Monoclinic Rb2MnVF8 from first principles

The starting structure is that of CsVF4 (P2/c), with the V on one of its sites replaced by Mn, and Cs replaced by Rb.

Method
VASP relaxed the atoms and the lattice in PBE+U, with PBE PAW potentials (F, V_pv, Mn_pv, Rb_sv), a 520 eV cutoff, Gaussian smearing of 0.05 eV, U = 3.25 eV on V d, U = 3.9 eV on Mn d and 4×4×3 k-points along the computed cell's own vectors. r2SCAN was run once at that geometry, with no U, from the same starting spins. The spins are collinear and spin–orbit coupling is left out, so no moment has an orbital part. An atom's moment is the part within a sphere round it, so the atoms' moments needn't add up to the cell's. In a test, such moments on V to Ni lay typically 0.2 to 0.4 μB from measured ordered moments. In a test, a search of spin orders like the one below ended with antiparallel spins for three in four known antiferromagnets, and with parallel ones for seven in eight ferromagnets.

Computing times, on virtual CPUs of a shared Intel Xeon server
Method | k-points | Work | Runs | Total CPU time
PBE+U (VASP) | 4×4×3 | 1 cell of 24 atoms, relaxed | 5 | 24 h
r2SCAN (VASP) | 4×4×3 | 1 cell of 24 atoms, fixed geometry | 1 | 12 h
A total includes any relaxation, mostly from another method's geometry, and further runs for band edges, spin states, other properties or references, whose cells and meshes can differ.

The PBE+U formation energy is against the pure elements, each relaxed by the same method but with no U on V or Mn. It includes the fitted corrections of Wang et al. (2021) that the Materials Project uses: −0.462 eV for each F, −1.700 eV for each V and −1.668 eV for each Mn. In a test on known compounds, such values lay typically 0.05 eV per atom from measured enthalpies, and over 0.18 in one case of ten. It doesn't show whether the crystal is stable against other compounds.

Structure
The crystal is monoclinic, P2/c (No. 13), with a = 7.826 Å, b = 6.289 Å, c = 11.118 Å, β = 134.3°. These and the sites are of the conventional cell, and the computed one has 24 atoms.

Element | Site | Position | Spin moment in PBE+U (μB) | Spin moment in r2SCAN (μB)
F | 4g | 0.2370, 0.0761, 0.4935 | 0.01 | 0.02
F | 4g | 0.2798, 0.0815, 0.2605 | 0.03 | 0.05
F | 4g | 0.5952, 0.7084, 0.0572 | 0.00 | −0.01
F | 4g | 0.0032, 0.7161, 0.4586 | −0.01 | 0.01
V | 2d | 1/2, 0, 0 | 1.90 | 1.80
Mn | 2a | 0, 0, 0 | 3.86 | 3.85
Rb | 2e | 0, 0.4472, 1/4 | 0.00 | 0.00
Rb | 2f | 1/2, 0.4948, 1/4 | 0.00 | 0.00

Results
Net spin moment of the 24-atom cell: PBE+U gives 12.00 μB, r2SCAN gives 12.00 μB
Formation energy: PBE+U gives −3.086 eV/atom
Volume: PBE+U gives 16.33 Å³ per atom

In PBE+U the state given has parallel spins, and a gap at the computed k-points. Its spins started with sizes of 3 μB on V and 5 μB on Mn. The crystal was first relaxed from a start with parallel spins, and two other patterns of signs were then tried at that geometry. The first state is the one given. The nearest other had antiparallel spins that cancel, and lay 3 meV per atom of Mn or V above it. So small a difference leaves the true order open. The relaxation kept the symmetry of the atoms and their starting spins. Any distortions of under 0.02 Å were then averaged out.